Relaxed structures: HfTaC2

Films of HfTaC2 with (110) faces were cut to different thicknesses. Each has the bulk's composition, and bare surfaces. Indices refer to the conventional cell of the ordered crystal (P4/nmm). On the cubic axes of the simpler crystal in which Hf and Ta aren't told apart, (110) is of the type {100}. The in-plane lattice was held at the bulk's, and all atoms relaxed.

The (110) surface of HfTaC2 (P4/nmm), 4.5 Å film, relaxed in r2SCAN:
16
Lattice="9.0766 0 0 0 4.549 0 0 0 15.2602" pbc="T T F"
C 1.19 1.137 6.473
C 5.638 1.137 6.487
Hf 7.925 1.137 6.525
Hf 1.151 3.412 6.525
C 3.439 3.412 6.487
C 7.886 3.412 6.473
Ta 3.395 1.137 6.638
Ta 5.681 3.412 6.638
Ta 5.681 1.137 8.622
Ta 3.395 3.412 8.622
Hf 1.151 1.137 8.736
Hf 7.925 3.412 8.736
C 3.439 1.137 8.773
C 7.886 1.137 8.787
C 1.19 3.412 8.787
C 5.638 3.412 8.773

The (110) surface of HfTaC2 (P4/nmm), 4.5 Å film, relaxed in PBEsol:
16
Lattice="9.0265 0 0 0 4.5204 0 0 0 15.2602" pbc="T T F"
C 1.182 1.13 6.472
C 5.607 1.13 6.488
Hf 7.883 1.13 6.533
Hf 1.144 3.39 6.533
C 3.419 3.39 6.488
C 7.845 3.39 6.472
Ta 3.378 1.13 6.641
Ta 5.649 3.39 6.641
Ta 5.649 1.13 8.619
Ta 3.378 3.39 8.619
Hf 1.144 1.13 8.727
Hf 7.883 3.39 8.727
C 3.419 1.13 8.773
C 7.845 1.13 8.788
C 1.182 3.39 8.788
C 5.607 3.39 8.773

The (110) surface of HfTaC2 (P4/nmm), 6.8 Å film, relaxed in r2SCAN:
24
Lattice="9.0766 0 0 0 4.549 0 0 0 17.5204" pbc="T T F"
C 1.186 1.137 6.414
C 7.89 3.412 6.414
C 5.622 1.137 6.487
Hf 7.92 1.137 6.512
Hf 1.157 3.412 6.512
C 3.455 3.412 6.487
Ta 3.42 1.137 6.683
Ta 5.657 3.412 6.683
Hf 1.116 1.137 8.76
C 3.434 1.137 8.76
Ta 5.721 1.137 8.76
C 7.909 1.137 8.76
C 1.168 3.412 8.76
Ta 3.356 3.412 8.76
C 5.642 3.412 8.76
Hf 7.961 3.412 8.76
Ta 3.42 1.137 10.837
Ta 5.657 3.412 10.837
C 5.622 1.137 11.033
Hf 7.92 1.137 11.009
Hf 1.157 3.412 11.009
C 3.455 3.412 11.033
C 1.186 1.137 11.106
C 7.89 3.412 11.106

The (110) surface of HfTaC2 (P4/nmm), 6.8 Å film, relaxed in PBEsol:
24
Lattice="9.0265 0 0 0 4.5204 0 0 0 17.5204" pbc="T T F"
C 1.176 1.13 6.423
C 7.85 3.39 6.423
C 5.596 1.13 6.495
Hf 7.878 1.13 6.53
Hf 1.149 3.39 6.53
C 3.43 3.39 6.495
Ta 3.4 1.13 6.689
Ta 5.626 3.39 6.689
Hf 1.11 1.13 8.76
C 3.415 1.13 8.76
Ta 5.686 1.13 8.76
C 7.866 1.13 8.76
C 1.16 3.39 8.76
Ta 3.34 3.39 8.76
C 5.612 3.39 8.76
Hf 7.916 3.39 8.76
Ta 3.4 1.13 10.831
Ta 5.626 3.39 10.831
C 5.596 1.13 11.025
Hf 7.878 1.13 10.991
Hf 1.149 3.39 10.991
C 3.43 3.39 11.025
C 1.176 1.13 11.097
C 7.85 3.39 11.097

The (110) surface of HfTaC2 (P4/nmm), 9.0 Å film, relaxed in r2SCAN:
32
Lattice="9.0766 0 0 0 4.549 0 0 0 19.7806" pbc="T T F"
C 1.199 1.137 6.401
C 7.878 3.412 6.401
C 5.621 1.137 6.511
Hf 7.906 1.137 6.49
Hf 1.171 3.412 6.49
C 3.456 3.412 6.511
Ta 3.43 1.137 6.68
Ta 5.647 3.412 6.68
C 3.431 1.137 8.725
C 7.906 1.137 8.699
C 1.17 3.412 8.699
C 5.645 3.412 8.725
Hf 1.116 1.137 8.761
Ta 5.712 1.137 8.834
Ta 3.365 3.412 8.834
Hf 7.961 3.412 8.761
Ta 3.365 1.137 10.947
Ta 5.712 3.412 10.947
Hf 7.961 1.137 11.019
Hf 1.116 3.412 11.019
C 1.17 1.137 11.081
C 5.645 1.137 11.055
C 3.431 3.412 11.055
C 7.906 3.412 11.081
Ta 5.647 1.137 13.101
Ta 3.43 3.412 13.101
Hf 1.171 1.137 13.291
C 3.456 1.137 13.27
C 5.621 3.412 13.27
Hf 7.906 3.412 13.291
C 7.878 1.137 13.379
C 1.199 3.412 13.379

The (110) surface of HfTaC2 (P4/nmm), 9.0 Å film, relaxed in PBEsol:
32
Lattice="9.0265 0 0 0 4.5204 0 0 0 19.7806" pbc="T T F"
C 1.188 1.13 6.414
C 7.839 3.39 6.414
C 5.594 1.13 6.524
Hf 7.866 1.13 6.513
Hf 1.16 3.39 6.513
C 3.433 3.39 6.524
Ta 3.409 1.13 6.692
Ta 5.618 3.39 6.692
C 3.413 1.13 8.738
C 7.863 1.13 8.711
C 1.163 3.39 8.711
C 5.614 3.39 8.738
Hf 1.11 1.13 8.769
Ta 5.679 1.13 8.834
Ta 3.348 3.39 8.834
Hf 7.916 3.39 8.769
Ta 3.348 1.13 10.947
Ta 5.679 3.39 10.947
C 5.614 1.13 11.042
Hf 7.916 1.13 11.012
Hf 1.11 3.39 11.012
C 3.413 3.39 11.042
C 1.163 1.13 11.07
C 7.863 3.39 11.07
Ta 5.618 1.13 13.088
Ta 3.409 3.39 13.088
Hf 1.16 1.13 13.268
C 3.433 1.13 13.257
C 5.594 3.39 13.257
Hf 7.866 3.39 13.268
C 7.839 1.13 13.366
C 1.188 3.39 13.366

The (110) surface of HfTaC2 (P4/nmm), 11.3 Å film, relaxed in r2SCAN:
40
Lattice="9.0766 0 0 0 4.549 0 0 0 22.0409" pbc="T T F"
C 1.207 1.137 6.39
C 7.87 3.412 6.39
C 5.614 1.137 6.527
Hf 7.906 1.137 6.486
Hf 1.171 3.412 6.486
C 3.462 3.412 6.527
Ta 3.435 1.137 6.69
Ta 5.642 3.412 6.69
C 7.904 1.137 8.684
C 1.172 3.412 8.684
Hf 1.112 1.137 8.766
C 3.436 1.137 8.75
Ta 5.716 1.137 8.839
Ta 3.36 3.412 8.839
C 5.641 3.412 8.75
Hf 7.964 3.412 8.766
C 1.17 1.137 11.02
Ta 3.396 1.137 11.02
C 5.629 1.137 11.02
Hf 7.947 1.137 11.02
Hf 1.13 3.412 11.02
C 3.447 3.412 11.02
Ta 5.68 3.412 11.02
C 7.907 3.412 11.02
Ta 5.716 1.137 13.202
Ta 3.36 3.412 13.202
Hf 1.112 1.137 13.275
C 3.436 1.137 13.291
C 5.641 3.412 13.291
Hf 7.964 3.412 13.275
C 7.904 1.137 13.357
C 1.172 3.412 13.357
Ta 3.435 1.137 15.351
Ta 5.642 3.412 15.351
C 5.614 1.137 15.513
C 3.462 3.412 15.513
Hf 7.906 1.137 15.555
Hf 1.171 3.412 15.555
C 1.207 1.137 15.651
C 7.87 3.412 15.651

The (110) surface of HfTaC2 (P4/nmm), 11.3 Å film, relaxed in PBEsol:
40
Lattice="9.0265 0 0 0 4.5204 0 0 0 22.0409" pbc="T T F"
C 1.193 1.13 6.415
C 7.833 3.39 6.415
C 5.589 1.13 6.543
Hf 7.865 1.13 6.514
Hf 1.162 3.39 6.514
C 3.438 3.39 6.543
Ta 3.415 1.13 6.707
Ta 5.612 3.39 6.707
C 7.861 1.13 8.7
C 1.165 3.39 8.7
Hf 1.11 1.13 8.776
C 3.416 1.13 8.768
Ta 5.679 1.13 8.841
Ta 3.347 3.39 8.841
C 5.611 3.39 8.768
Hf 7.917 3.39 8.776
C 1.163 1.13 11.02
Ta 3.379 1.13 11.02
C 5.603 1.13 11.02
Hf 7.9 1.13 11.02
Hf 1.126 3.39 11.02
C 3.423 3.39 11.02
Ta 5.647 3.39 11.02
C 7.863 3.39 11.02
Ta 5.679 1.13 13.2
Ta 3.347 3.39 13.2
Hf 1.11 1.13 13.265
C 3.416 1.13 13.273
C 7.861 1.13 13.341
C 1.165 3.39 13.341
C 5.611 3.39 13.273
Hf 7.917 3.39 13.265
Ta 3.415 1.13 15.334
Ta 5.612 3.39 15.334
C 5.589 1.13 15.498
Hf 7.865 1.13 15.527
Hf 1.162 3.39 15.527
C 3.438 3.39 15.498
C 1.193 1.13 15.625
C 7.833 3.39 15.625
